Relaxed structures: CdSiBi2

A uniaxial stress strained CdSiBi2 along [100]. Positive strain is tensile. Indices refer to the conventional cell of the ordered crystal (I-42d). The atoms and the rest of the lattice relaxed, so that the only stress is the imposed one.

CdSiBi2 (I-42d), relaxed in optPBE-vdW (VASP):
{"group": "I-42d", "cell": {"a": 6.688, "c": 12.604}, "sites": [["Bi", "8d", 0.2237, 0.75, 0.625], ["Cd", "4a", 0, 0, 0], ["Si", "4b", 0, 0, 0.5]]}

CdSiBi2 (I-42d), relaxed in LDA (CP2K):
{"group": "I-42d", "cell": {"a": 6.448, "c": 12.296}, "sites": [["Bi", "8d", 0.2267, 0.75, 0.625], ["Cd", "4a", 0, 0, 0], ["Si", "4b", 0, 0, 0.5]]}

CdSiBi2 (I-42d), -2% uniaxial strain along [100], relaxed in r2SCAN (our DFT code):
{"group": "I2_12_12_1", "cell": {"a": 6.446, "b": 6.618, "c": 12.555}, "sites": [["Bi", "4a", 0.2269, 0, 0.25], ["Bi", "4b", 0.25, 0.4728, 0], ["Cd", "4c", 0, 0.25, 0.6234], ["Si", "4c", 0, 0.25, 0.1258]]}

CdSiBi2 (I-42d), -2% uniaxial strain along [100], relaxed in PBEsol (our DFT code):
{"group": "I2_12_12_1", "cell": {"a": 6.398, "b": 6.574, "c": 12.505}, "sites": [["Bi", "4a", 0.2289, 0, 0.25], ["Bi", "4b", 0.25, 0.4741, 0], ["Cd", "4c", 0, 0.25, 0.6232], ["Si", "4c", 0, 0.25, 0.126]]}

CdSiBi2 (I-42d), -2% uniaxial strain along [100], relaxed in LDA (CP2K):
{"group": "I2_12_12_1", "cell": {"a": 6.317, "b": 6.492, "c": 12.404}, "sites": [["Bi", "4a", 0.2292, 0, 0.25], ["Bi", "4b", 0.25, 0.4749, 0], ["Cd", "4c", 0, 0.25, 0.6234], ["Si", "4c", 0, 0.25, 0.1259]]}

CdSiBi2 (I-42d), -1% uniaxial strain along [100], relaxed in r2SCAN (our DFT code):
{"group": "I2_12_12_1", "cell": {"a": 6.511, "b": 6.597, "c": 12.499}, "sites": [["Bi", "4a", 0.2256, 0, 0.25], ["Bi", "4b", 0.25, 0.4736, 0], ["Cd", "4c", 0, 0.25, 0.6242], ["Si", "4c", 0, 0.25, 0.1254]]}

CdSiBi2 (I-42d), -1% uniaxial strain along [100], relaxed in PBEsol (our DFT code):
{"group": "I2_12_12_1", "cell": {"a": 6.463, "b": 6.549, "c": 12.449}, "sites": [["Bi", "4a", 0.2273, 0, 0.25], ["Bi", "4b", 0.25, 0.4751, 0], ["Cd", "4c", 0, 0.25, 0.6242], ["Si", "4c", 0, 0.25, 0.1255]]}

CdSiBi2 (I-42d), -1% uniaxial strain along [100], relaxed in LDA (CP2K):
{"group": "I2_12_12_1", "cell": {"a": 6.382, "b": 6.47, "c": 12.35}, "sites": [["Bi", "4a", 0.228, 0, 0.25], ["Bi", "4b", 0.25, 0.4758, 0], ["Cd", "4c", 0, 0.25, 0.6242], ["Si", "4c", 0, 0.25, 0.1254]]}

CdSiBi2 (I-42d), +1% uniaxial strain along [100], relaxed in r2SCAN (our DFT code):
{"group": "I2_12_12_1", "cell": {"a": 6.558, "b": 6.643, "c": 12.387}, "sites": [["Bi", "4a", 0.225, 0.5, 0.25], ["Bi", "4b", 0.25, 0.0269, 0], ["Cd", "4c", 0, 0.25, 0.6242], ["Si", "4c", 0, 0.25, 0.1254]]}

CdSiBi2 (I-42d), +1% uniaxial strain along [100], relaxed in PBEsol (our DFT code):
{"group": "I2_12_12_1", "cell": {"a": 6.507, "b": 6.593, "c": 12.336}, "sites": [["Bi", "4a", 0.2269, 0.5, 0.25], ["Bi", "4b", 0.25, 0.0253, 0], ["Cd", "4c", 0, 0.25, 0.6241], ["Si", "4c", 0, 0.25, 0.1255]]}

CdSiBi2 (I-42d), +1% uniaxial strain along [100], relaxed in LDA (CP2K):
{"group": "I2_12_12_1", "cell": {"a": 6.427, "b": 6.511, "c": 12.245}, "sites": [["Bi", "4a", 0.2275, 0.5, 0.25], ["Bi", "4b", 0.25, 0.0245, 0], ["Cd", "4c", 0, 0.25, 0.6243], ["Si", "4c", 0, 0.25, 0.1254]]}

CdSiBi2 (I-42d), +2% uniaxial strain along [100], relaxed in r2SCAN (our DFT code):
{"group": "I2_12_12_1", "cell": {"a": 6.541, "b": 6.709, "c": 12.33}, "sites": [["Bi", "4a", 0.2257, 0.5, 0.25], ["Bi", "4b", 0.25, 0.0281, 0], ["Cd", "4c", 0, 0.25, 0.6235], ["Si", "4c", 0, 0.25, 0.1258]]}

CdSiBi2 (I-42d), +2% uniaxial strain along [100], relaxed in PBEsol (our DFT code):
{"group": "I2_12_12_1", "cell": {"a": 6.486, "b": 6.659, "c": 12.283}, "sites": [["Bi", "4a", 0.2278, 0.5, 0.25], ["Bi", "4b", 0.25, 0.0266, 0], ["Cd", "4c", 0, 0.25, 0.6233], ["Si", "4c", 0, 0.25, 0.126]]}

CdSiBi2 (I-42d), +2% uniaxial strain along [100], relaxed in optPBE-vdW (VASP):
{"group": "I2_12_12_1", "cell": {"a": 6.648, "b": 6.821, "c": 12.489}, "sites": [["Bi", "4a", 0.2253, 0.5, 0.25], ["Bi", "4b", 0.25, 0.0289, 0], ["Cd", "4c", 0, 0.25, 0.6233], ["Si", "4c", 0, 0.25, 0.1259]]}

CdSiBi2 (I-42d), +2% uniaxial strain along [100], relaxed in LDA (CP2K):
{"group": "I2_12_12_1", "cell": {"a": 6.407, "b": 6.575, "c": 12.194}, "sites": [["Bi", "4a", 0.2283, 0.5, 0.25], ["Bi", "4b", 0.25, 0.0257, 0], ["Cd", "4c", 0, 0.25, 0.6235], ["Si", "4c", 0, 0.25, 0.1258]]}

CdSiBi2 (I-42d), +2% uniaxial strain along [100], other dimensions held, relaxed in r2SCAN (our DFT code):
{"group": "I2_12_12_1", "cell": {"a": 6.577, "b": 6.709, "c": 12.442}, "sites": [["Bi", "4a", 0.2251, 0.5, 0.25], ["Bi", "4b", 0.25, 0.0278, 0], ["Cd", "4c", 0, 0.25, 0.6239], ["Si", "4c", 0, 0.25, 0.1256]]}

CdSiBi2 (I-42d), +2% uniaxial strain along [100], other dimensions held, relaxed in PBEsol (our DFT code):
{"group": "I2_12_12_1", "cell": {"a": 6.528, "b": 6.659, "c": 12.39}, "sites": [["Bi", "4a", 0.227, 0.5, 0.25], ["Bi", "4b", 0.25, 0.0262, 0], ["Cd", "4c", 0, 0.25, 0.6238], ["Si", "4c", 0, 0.25, 0.1257]]}

CdSiBi2 (I-42d), +2% uniaxial strain along [100], other dimensions held, relaxed in LDA (CP2K):
{"group": "I2_12_12_1", "cell": {"a": 6.446, "b": 6.575, "c": 12.3}, "sites": [["Bi", "4a", 0.2277, 0.5, 0.25], ["Bi", "4b", 0.25, 0.0252, 0], ["Cd", "4c", 0, 0.25, 0.6239], ["Si", "4c", 0, 0.25, 0.1256]]}
